Computed properties of Li2Nb2O3Te3 (R3)

This crystal was derived from Li2Nb2O3S3 (R3; itself made from LiTaO3 by substitution) by replacing S by Te.

Method
VASP relaxed the cell in PBEsol, with PBE PAW potentials (Li_sv, O, Nb_sv, Te), a 520 eV cutoff, Gaussian smearing of 0.1 eV. A copy was also relaxed with the machine-learned potential SevenNet-l3i5.

Computing times, on virtual CPUs of a shared server
Method | k-points | One run
PBEsol (VASP) | 7×7×7 | 4 min on 2 CPUs
SevenNet-l3i5 | n/a | under 1 s on 1 CPU
One run is the wall time to compute the 10-atom cell from scratch, at fixed geometry with those k-points, plus any analysis of its bands, orbitals and charges, which differs between methods.

A machine-learned potential finds that this structure, once disturbed, distorts and gains at least 37 meV per atom. The density of states is a broadened average over interpolated bands, and can be 20% or more from the value at the Fermi level itself.

Structure
{"space_group": "R3 (No. 146, hexagonal axes)", "abc_angstrom": [5.86, 5.86, 18.349], "angles": [90, 90, 120], "sites": [["Li", "3a", 0, 0, 0.7292], ["Li", "3a", 0, 0, 0.1754], ["O", "9b", 0.23, 0.3264, 0.0993], ["Te", "9b", 0.012, 0.345, 0.2682], ["Nb", "3a", 0, 0, 0.0398], ["Nb", "3a", 0, 0, 0.4767]]}

Properties
Property | Method and value
Formation energy (eV/atom) | PBEsol gives −1.273, SevenNet-l3i5 gives −1.293
Volume per atom (Å³) | PBEsol gives 18.19, SevenNet-l3i5 gives 19.44
Density of states at E_F (states/eV per atom) | PBEsol gives 0.52

It has no band gap in PBEsol, and the states at the Fermi level are mainly Nb d and Te p.

Stability
At 0 K, SevenNet-l3i5 finds it unstable, with imaginary vibration at the zone centre (down to 121i cm⁻¹).